Relaxed structures: BGa3Al3Sb7

In BGa3Al3Sb7, every Ga atom was replaced by Sc or Tl. Each began in the structure of BGa3Al3Sb7, and the atoms and the lattice relaxed within its symmetry.

BSc3Al3Sb7 (R3m), unstable to distortion according to a learned potential, relaxed in PBEsol (VASP):
{"group": "R3m", "cell": {"a": 4.279, "c": 78.612}, "sites": [["Al", "3a", 0, 0, 0.0028], ["Al", "3a", 0, 0, 0.2904], ["Al", "3a", 0, 0, 0.7153], ["B", "3a", 0, 0, 0.423], ["Sb", "3a", 0, 0, 0.0984], ["Sb", "3a", 0, 0, 0.2567], ["Sb", "3a", 0, 0, 0.394], ["Sb", "3a", 0, 0, 0.5375], ["Sb", "3a", 0, 0, 0.6814], ["Sb", "3a", 0, 0, 0.8184], ["Sb", "3a", 0, 0, 0.9689], ["Sc", "3a", 0, 0, 0.1353], ["Sc", "3a", 0, 0, 0.5736], ["Sc", "3a", 0, 0, 0.8544]]}

BTl3Al3Sb7 (R3m), unstable to distortion according to a learned potential, relaxed in PBEsol (VASP):
{"group": "R3m", "cell": {"a": 4.395, "c": 76.822}, "sites": [["Al", "3a", 0, 0, 0.2839], ["Al", "3a", 0, 0, 0.7096], ["Al", "3a", 0, 0, 0.9967], ["B", "3a", 0, 0, 0.5759], ["Sb", "3a", 0, 0, 0.0316], ["Sb", "3a", 0, 0, 0.1822], ["Sb", "3a", 0, 0, 0.3187], ["Sb", "3a", 0, 0, 0.4631], ["Sb", "3a", 0, 0, 0.6057], ["Sb", "3a", 0, 0, 0.7443], ["Sb", "3a", 0, 0, 0.9018], ["Tl", "3a", 0, 0, 0.1455], ["Tl", "3a", 0, 0, 0.4263], ["Tl", "3a", 0, 0, 0.8648]]}

BSc3Al3Sb7 (R3m), held on the lattice of BGa3Al3Sb7, relaxed in r2SCAN (VASP):
{"group": "R3m", "cell": {"a": 4.273, "c": 73.564}, "sites": [["Al", "3a", 0, 0, 0.2843], ["Al", "3a", 0, 0, 0.7091], ["Al", "3a", 0, 0, 0.9967], ["B", "3a", 0, 0, 0.5763], ["Sb", "3a", 0, 0, 0.0317], ["Sb", "3a", 0, 0, 0.1821], ["Sb", "3a", 0, 0, 0.3192], ["Sb", "3a", 0, 0, 0.4631], ["Sb", "3a", 0, 0, 0.6067], ["Sb", "3a", 0, 0, 0.7439], ["Sb", "3a", 0, 0, 0.9016], ["Sc", "3a", 0, 0, 0.1452], ["Sc", "3a", 0, 0, 0.4262], ["Sc", "3a", 0, 0, 0.8639]]}

BSc3Al3Sb7 (R3m), held on the lattice of BGa3Al3Sb7, relaxed in PBEsol (VASP):
{"group": "R3m", "cell": {"a": 4.253, "c": 73.399}, "sites": [["Al", "3a", 0, 0, 0.0033], ["Al", "3a", 0, 0, 0.2907], ["Al", "3a", 0, 0, 0.7159], ["B", "3a", 0, 0, 0.4241], ["Sb", "3a", 0, 0, 0.0985], ["Sb", "3a", 0, 0, 0.2559], ["Sb", "3a", 0, 0, 0.3937], ["Sb", "3a", 0, 0, 0.5367], ["Sb", "3a", 0, 0, 0.6809], ["Sb", "3a", 0, 0, 0.8179], ["Sb", "3a", 0, 0, 0.9683], ["Sc", "3a", 0, 0, 0.136], ["Sc", "3a", 0, 0, 0.5735], ["Sc", "3a", 0, 0, 0.8546]]}
